Relaxed structures: Ti2Te3

One point defect at a time was put into Ti2Te3: Ti vacancy (8-fold site); Ti vacancy (6-fold site); Te-on-Ti antisite (7-fold site). The perfect cell has 30 atoms. Its lattice was held, and the atoms relaxed.

A neutral Ti vacancy (8-fold site) in Ti2Te3 (R-3), 30-atom cell, relaxed in r2SCAN:
{"group": "P-3", "cell": {"a": 6.795, "c": 19.013}, "sites": [["Te", "6g", 0.0035, 0.337, 0.9159], ["Te", "6g", 0.0096, 0.3329, 0.2562], ["Te", "6g", 0.0112, 0.6763, 0.4141], ["Ti", "1b", 0, 0, 0.5], ["Ti", "2c", 0, 0, 0.1658], ["Ti", "2d", "1/3", "2/3", 0.1661], ["Ti", "2d", "1/3", "2/3", 0.507], ["Ti", "2d", "1/3", "2/3", 0.6649], ["Ti", "2d", "1/3", "2/3", 0.8251]]}

A neutral Ti vacancy (8-fold site) in Ti2Te3 (R-3), 30-atom cell, relaxed in PBEsol:
{"group": "P-3", "cell": {"a": 6.635, "c": 18.753}, "sites": [["Te", "6g", 0.0042, 0.3378, 0.9214], ["Te", "6g", 0.0129, 0.3328, 0.2557], ["Te", "6g", 0.0156, 0.6796, 0.4116], ["Ti", "1b", 0, 0, 0.5], ["Ti", "2c", 0, 0, 0.1635], ["Ti", "2d", "1/3", "2/3", 0.1639], ["Ti", "2d", "1/3", "2/3", 0.5066], ["Ti", "2d", "1/3", "2/3", 0.6665], ["Ti", "2d", "1/3", "2/3", 0.8284]]}

A neutral Ti vacancy (6-fold site) in Ti2Te3 (R-3), 30-atom cell, relaxed in r2SCAN:
{"group": "P-3", "cell": {"a": 6.795, "c": 19.013}, "sites": [["Te", "6g", 0.0014, 0.3434, 0.9197], ["Te", "6g", 0.0022, 0.6699, 0.4162], ["Te", "6g", 0.0077, 0.3317, 0.253], ["Ti", "1a", 0, 0, 0], ["Ti", "2c", 0, 0, 0.1602], ["Ti", "2d", "1/3", "2/3", 0.1674], ["Ti", "2d", "1/3", "2/3", 0.5048], ["Ti", "2d", "1/3", "2/3", 0.6622], ["Ti", "2d", "1/3", "2/3", 0.8269]]}

A neutral Ti vacancy (6-fold site) in Ti2Te3 (R-3), 30-atom cell, relaxed in PBEsol:
{"group": "P-3", "cell": {"a": 6.635, "c": 18.753}, "sites": [["Te", "6g", 0.0025, 0.3481, 0.9214], ["Te", "6g", 0.0083, 0.6802, 0.4154], ["Te", "6g", 0.0117, 0.3312, 0.256], ["Ti", "1a", 0, 0, 0], ["Ti", "2c", 0, 0, 0.1613], ["Ti", "2d", "1/3", "2/3", 0.1677], ["Ti", "2d", "1/3", "2/3", 0.5057], ["Ti", "2d", "1/3", "2/3", 0.662], ["Ti", "2d", "1/3", "2/3", 0.8266]]}

A neutral Te-on-Ti antisite (7-fold site) in Ti2Te3 (R-3), 30-atom cell, relaxed in r2SCAN:
30
Lattice="-6.7955 0 0 -3.3977 -5.8851 0 0 0 19.013" pbc="T T T"
Ti 0 0 0.068
Te -7.871 -5.873 1.562
Te -4.569 -3.88 1.562
Te -7.946 -2.017 1.562
Ti 0 0 3.108
Ti -3.398 -1.962 3.188
Ti -6.795 -3.923 3.314
Te -2.336 -3.929 4.828
Te -5.633 -1.898 4.828
Te -2.225 -0.058 4.828
Ti -6.795 -3.923 6.326
Te -4.459 -3.914 7.816
Te -1.176 -1.905 7.816
Te -4.558 -0.066 7.816
Ti -6.795 -3.923 9.323
Ti 0 0 9.454
Ti -3.398 -1.962 9.571
Te -5.642 -5.822 11.078
Te -9.016 -3.973 11.078
Te -5.728 -1.975 11.078
Ti -3.398 -1.962 12.62
Te -7.905 -5.833 14.101
Te -4.587 -3.929 14.101
Te -7.894 -2.008 14.101
Ti -3.398 -1.962 15.619
Ti -6.795 -3.923 15.789
Te 0 0 16.394
Te -2.106 -3.619 17.587
Te -5.479 -2.252 17.587
Te -2.608 -0.014 17.587

A neutral Te-on-Ti antisite (7-fold site) in Ti2Te3 (R-3), 30-atom cell, relaxed in PBEsol:
30
Lattice="-6.6352 0 0 -3.3176 -5.7462 0 0 0 18.753" pbc="T T T"
Ti 0 0 0.013
Te -7.658 -5.726 1.496
Te -4.483 -3.769 1.496
Te -7.765 -1.997 1.496
Ti 0 0 3.044
Ti -3.318 -1.915 3.131
Ti -6.635 -3.831 3.262
Te -2.31 -3.844 4.794
Te -5.491 -1.824 4.794
Te -2.151 -0.079 4.794
Ti -6.635 -3.831 6.237
Te -4.325 -3.816 7.671
Te -1.168 -1.837 7.671
Te -4.46 -0.093 7.671
Ti -6.635 -3.831 9.204
Ti 0 0 9.33
Ti -3.318 -1.915 9.437
Te -5.503 -5.656 10.972
Te -8.782 -3.899 10.972
Te -5.62 -1.938 10.972
Ti -3.318 -1.915 12.455
Te -7.736 -5.659 13.877
Te -4.501 -3.87 13.877
Te -7.668 -1.964 13.877
Ti -3.318 -1.915 15.454
Ti -6.635 -3.831 15.609
Te 0 0 16.062
Te -2.064 -3.536 17.417
Te -5.347 -2.191 17.417
Te -2.541 -0.02 17.417
